Relaxed structures: SnSSe

The S and Se atoms of SnSSe were arranged in different patterns on the sites that they share. All patterns used one cell of 15 atoms with 10 of these sites, and the atoms and the lattice relaxed.

SnSSe (P3m1), P3m1 order with 20% unlike pairs, relaxed in PBE+D3(BJ) (GPAW):
{"group": "P3m1", "cell": {"a": 3.749, "c": 29.473}, "sites": [["S", "1a", 0, 0, 0.1467], ["S", "1a", 0, 0, 0.5555], ["S", "1a", 0, 0, 0.7475], ["S", "1c", "2/3", "1/3", 0.6537], ["S", "1c", "2/3", "1/3", 0.8457], ["Se", "1a", 0, 0, 0.3496], ["Se", "1a", 0, 0, 0.9415], ["Se", "1c", "2/3", "1/3", 0.0512], ["Se", "1c", "2/3", "1/3", 0.2509], ["Se", "1c", "2/3", "1/3", 0.4594], ["Sn", "1b", "1/3", "2/3", 0.1962], ["Sn", "1b", "1/3", "2/3", 0.4046], ["Sn", "1b", "1/3", "2/3", 0.6047], ["Sn", "1b", "1/3", "2/3", 0.7966], ["Sn", "1b", "1/3", "2/3", 0.9964]]}

SnSSe (P3m1), P3m1 order with 50% unlike pairs, relaxed in PBE+D3(BJ) (GPAW):
{"group": "P3m1", "cell": {"a": 3.749, "c": 5.896}, "sites": [["S", "1a", 0, 0, 0.2648], ["Se", "1c", "2/3", "1/3", 0.7444], ["Sn", "1b", "1/3", "2/3", 0.0169]]}

SnSSe (P3m1), P3m1 order with 40% unlike pairs, relaxed in PBE+D3(BJ) (GPAW):
{"group": "P3m1", "cell": {"a": 3.749, "c": 29.484}, "sites": [["S", "1a", 0, 0, 0.1482], ["S", "1a", 0, 0, 0.3481], ["S", "1a", 0, 0, 0.5489], ["S", "1c", "2/3", "1/3", 0.6472], ["S", "1c", "2/3", "1/3", 0.8478], ["Se", "1a", 0, 0, 0.7437], ["Se", "1a", 0, 0, 0.9432], ["Se", "1c", "2/3", "1/3", 0.0528], ["Se", "1c", "2/3", "1/3", 0.2523], ["Se", "1c", "2/3", "1/3", 0.4522], ["Sn", "1b", "1/3", "2/3", 0.1977], ["Sn", "1b", "1/3", "2/3", 0.3976], ["Sn", "1b", "1/3", "2/3", 0.598], ["Sn", "1b", "1/3", "2/3", 0.7984], ["Sn", "1b", "1/3", "2/3", 0.998]]}

SnSSe (P3m1), P3m1 order with 10% unlike pairs, relaxed in PBE+D3(BJ) (GPAW):
{"group": "P3m1", "cell": {"a": 3.749, "c": 29.473}, "sites": [["S", "1a", 0, 0, 0.1553], ["S", "1a", 0, 0, 0.3474], ["S", "1a", 0, 0, 0.5386], ["S", "1c", "2/3", "1/3", 0.2535], ["S", "1c", "2/3", "1/3", 0.4455], ["Se", "1a", 0, 0, 0.7413], ["Se", "1a", 0, 0, 0.9495], ["Se", "1c", "2/3", "1/3", 0.0593], ["Se", "1c", "2/3", "1/3", 0.6427], ["Se", "1c", "2/3", "1/3", 0.8512], ["Sn", "1b", "1/3", "2/3", 0.0045], ["Sn", "1b", "1/3", "2/3", 0.2045], ["Sn", "1b", "1/3", "2/3", 0.3965], ["Sn", "1b", "1/3", "2/3", 0.5879], ["Sn", "1b", "1/3", "2/3", 0.7963]]}
